Relaxed structures: H2MnO2

One point defect at a time was put into a sheet of H2MnO2: O vacancy; Mn vacancy. The perfect cell has 35 atoms. Its lattice was held, and the atoms relaxed.

A sheet of H2MnO2, spin-polarized, relaxed in PBEsol (VASP):
35
Lattice="-8.2162 2.8462 0 1.6432 -8.5385 0 0 0 17.1002" pbc="T T F"
H 0 -7.59 6.52
H -4.93 -4.744 6.52
H -1.643 -4.744 6.52
H -6.573 -1.897 6.52
H -3.286 -1.897 6.52
H 0 -1.897 6.52
H -4.93 0.949 6.52
O 0 -7.59 7.493
O -4.93 -4.744 7.493
O -1.643 -4.744 7.493
O -6.573 -1.897 7.493
O -3.286 -1.897 7.493
O 0 -1.897 7.493
O -4.93 0.949 7.493
Mn -3.286 -5.692 8.55
Mn 0 -5.692 8.55
Mn -4.93 -2.846 8.55
Mn -1.643 -2.846 8.55
Mn -6.573 0 8.55
Mn -3.286 0 8.55
Mn 0 0 8.55
O -1.643 -6.641 9.607
O -6.573 -3.795 9.607
O -3.286 -3.795 9.607
O 0 -3.795 9.607
O -4.93 -0.949 9.607
O -1.643 -0.949 9.607
O -6.573 1.897 9.607
H -1.643 -6.641 10.58
H -6.573 -3.795 10.58
H -3.286 -3.795 10.58
H 0 -3.795 10.58
H -4.93 -0.949 10.58
H -1.643 -0.949 10.58
H -6.573 1.897 10.58

A sheet of H2MnO2, spin-polarized, relaxed in RPBE (SIESTA):
35
Lattice="-8.4926 2.9419 0 1.6985 -8.8258 0 0 0 17.1002" pbc="T T F"
H 0 -7.845 6.504
H -5.096 -4.903 6.504
H -1.699 -4.903 6.504
H -6.794 -1.961 6.504
H -3.397 -1.961 6.504
H 0 -1.961 6.504
H -5.096 0.981 6.504
O 0 -7.845 7.482
O -5.096 -4.903 7.482
O -1.699 -4.903 7.482
O -6.794 -1.961 7.482
O -3.397 -1.961 7.482
O 0 -1.961 7.482
O -5.096 0.981 7.482
Mn -3.397 -5.884 8.55
Mn 0 -5.884 8.55
Mn -5.096 -2.942 8.55
Mn -1.699 -2.942 8.55
Mn -6.794 0 8.55
Mn -3.397 0 8.55
Mn 0 0 8.55
O -1.699 -6.864 9.618
O -6.794 -3.923 9.618
O -3.397 -3.923 9.618
O 0 -3.923 9.618
O -5.096 -0.981 9.618
O -1.699 -0.981 9.618
O -6.794 1.961 9.618
H -1.699 -6.864 10.596
H -6.794 -3.923 10.596
H -3.397 -3.923 10.596
H 0 -3.923 10.596
H -5.096 -0.981 10.596
H -1.699 -0.981 10.596
H -6.794 1.961 10.596

A neutral O vacancy in a sheet of H2MnO2, 35-atom cell, spin-polarized, not the ground state, relaxed in PBEsol (VASP):
34
Lattice="-8.2162 2.8462 0 1.6432 -8.5385 0 0 0 17.1002" pbc="T T F"
H -0.017 -7.601 6.52
H -4.911 -4.752 6.52
H -6.575 -1.877 6.52
H -1.608 -4.733 6.591
H -3.295 -1.933 6.591
H -0.026 -1.872 6.591
H -4.93 0.949 6.576
O -0.025 -7.609 7.496
O -4.901 -4.756 7.496
O -6.577 -1.866 7.496
O -4.93 0.949 7.55
O -1.592 -4.747 7.564
O -3.315 -1.94 7.564
O -0.023 -1.852 7.564
Mn -3.265 -5.692 8.594
Mn 0.046 -5.72 8.568
Mn -6.572 -5.639 8.568
Mn -4.976 -2.873 8.568
Mn -1.643 -2.846 8.644
Mn -6.584 0.019 8.594
Mn -3.297 -0.019 8.594
H -6.573 -3.795 9.374
O -1.595 -6.647 9.631
O -3.332 -3.791 9.644
O 0.019 -3.837 9.644
O -4.959 -0.988 9.631
O -1.617 -0.911 9.644
O -6.592 1.942 9.631
H -1.563 -6.638 10.605
H 0.056 -3.868 10.617
H -3.377 -3.807 10.617
H -4.967 -1.02 10.605
H -1.608 -0.864 10.617
H -6.616 1.965 10.605

A neutral O vacancy in a sheet of H2MnO2, 35-atom cell, spin-polarized, not the ground state, relaxed in RPBE (SIESTA):
34
Lattice="-8.4926 2.9419 0 1.6985 -8.8258 0 0 0 17.1002" pbc="T T F"
H -0.022 -7.863 6.504
H -5.069 -4.913 6.504
H -6.799 -1.934 6.504
H -1.68 -4.89 6.568
H -3.395 -1.984 6.568
H -0.021 -1.952 6.568
H -5.096 0.981 6.565
O -0.028 -7.866 7.483
O -5.064 -4.917 7.483
O -1.659 -4.906 7.546
O -3.419 -1.994 7.546
O -6.798 -1.927 7.483
O -0.018 -1.926 7.546
O -5.096 0.981 7.543
Mn -3.375 -5.883 8.598
Mn 0.049 -5.912 8.567
Mn -6.794 -5.827 8.567
Mn -5.145 -2.97 8.567
Mn -1.699 -2.942 8.631
Mn -6.806 0.018 8.598
Mn -3.407 -0.02 8.598
H -6.794 -3.923 9.41
O -1.651 -6.873 9.648
O -5.127 -1.017 9.648
O -6.81 2.006 9.648
O 0.017 -3.958 9.656
O -3.436 -3.92 9.656
O -1.676 -0.948 9.656
H -1.621 -6.865 10.625
H 0.045 -3.985 10.634
H -3.474 -3.931 10.634
H -5.135 -1.048 10.625
H -1.667 -0.91 10.634
H -6.832 2.029 10.625

A neutral Mn vacancy in a sheet of H2MnO2, 35-atom cell, spin-polarized, not the ground state, relaxed in PBEsol (VASP):
34
Lattice="-8.2162 2.8462 0 1.6432 -8.5385 0 0 0 17.1002" pbc="T T F"
H -3.437 -2.143 6.54
H -6.715 -1.846 6.481
H -0.035 -7.541 6.582
H -4.998 1.044 6.556
H -1.564 -4.474 6.711
H -5.692 -4.788 7.41
H -0.507 -1.194 7.449
O 0.065 -7.655 7.544
O -4.786 -4.408 7.477
O -0.318 -2.161 7.498
O -3.508 -1.904 7.482
O -6.689 -1.83 7.454
O -4.975 1.018 7.529
O -1.677 -4.622 7.669
Mn -4.965 -2.773 8.453
Mn -3.211 -0.006 8.521
Mn -6.692 0.096 8.484
Mn 0.091 -5.785 8.642
Mn -3.39 -5.683 8.591
Mn -1.635 -2.916 8.665
O -4.923 -1.066 9.449
O -1.628 -6.708 9.587
O -3.094 -3.785 9.633
O -6.28 -3.528 9.622
O -1.816 -1.28 9.639
O -6.664 1.968 9.575
H -6.092 -4.495 9.67
O 0.085 -3.858 9.67
H -0.912 -0.899 9.707
H -5.029 -1.214 10.407
H -6.562 1.858 10.538
H -1.61 -6.737 10.56
H 0.108 -3.84 10.643
H -3.167 -3.549 10.576

A neutral Mn vacancy in a sheet of H2MnO2, 35-atom cell, spin-polarized, not the ground state, relaxed in RPBE (SIESTA):
34
Lattice="-8.4926 2.9419 0 1.6985 -8.8258 0 0 0 17.1002" pbc="T T F"
H -0.152 -7.732 6.487
H -3.594 -2.236 6.496
H -6.933 -1.866 6.452
H -5.181 1.111 6.528
H -1.67 -4.618 6.699
H -5.778 -4.941 7.339
O -3.668 -1.968 7.436
O -6.903 -1.883 7.429
H -0.497 -1.326 7.39
O -0.085 -7.818 7.461
O -4.889 -4.545 7.493
O -0.321 -2.29 7.504
O -5.176 1.071 7.506
O -1.752 -4.762 7.666
Mn -5.137 -2.859 8.433
Mn -3.348 0.009 8.481
Mn -6.904 0.084 8.513
Mn 0.081 -5.963 8.604
Mn -3.475 -5.888 8.636
Mn -1.686 -3.021 8.687
O -5.072 -1.117 9.452
O -1.646 -6.951 9.61
O -6.502 -3.589 9.616
O -1.936 -1.335 9.626
H -6.327 -4.552 9.732
O 0.079 -3.997 9.689
O -3.155 -3.912 9.683
O -6.735 1.936 9.657
H -1.048 -0.938 9.783
H -5.155 -1.26 10.419
H -1.643 -6.991 10.588
H -3.229 -3.645 10.623
H -6.672 1.854 10.631
H 0.11 -4.016 10.666
